Crystal record: Hf2ZrN2 (R3m)

The starting structure is that of Hf3N2 (R-3m), with 1/3 of the Hf replaced by Zr in one ordered arrangement.

The geometry is from PBE (Quantum ESPRESSO, 45 Ry cutoff) under symmetry constraints. Single-point runs followed with r2SCAN (VASP). Values from the machine-learned potential SevenNet-0 follow a separate relaxation.

Computing times, on virtual CPUs of a shared server
Method | k-points | One run
PBE (Quantum ESPRESSO) | 13×13×13 | 2.5 min on 8 CPUs
r2SCAN (VASP) | 13×13×13 | not given
SevenNet-0 | n/a | under 1 s on 1 CPU
One run is the wall time to compute the 5-atom cell from scratch, at fixed geometry with those k-points, plus any analysis of its bands, orbitals and charges, which differs between methods.

The density of states is a broadened average over interpolated bands, and can be 20% or more from the value at the Fermi level itself. A review of the runs doubts the density of states, as the average over energy may be far from the value at the Fermi level itself, and can even change the other way.

The crystal is trigonal (R3m). Its primitive cell in extended XYZ format, in Å:
5
Lattice="1.6187 2.8036 0 -1.6187 2.8036 0 0 -1.8691 7.8338" pbc="T T T"
N 0 1.869 6.564
N 0 1.869 1.287
Zr 0 0 5.197
Hf 0 3.738 2.625
Hf 0 3.738 7.828

At 0 K, SevenNet-0 finds no imaginary vibration in a supercell of 80 atoms.

Property | PBE | SevenNet-0 | r2SCAN
Formation energy (eV/atom) | −1.450 | −1.481 | n/a
Volume per atom (Å³) | 14.22 | 14.21 | n/a
Bulk modulus (GPa) | n/a | 177 | n/a
Density of states at E_F (states/eV per atom) | 0.39 | n/a | 0.30

It has no band gap in PBE, and the states at the Fermi level are mainly Hf d and Zr d.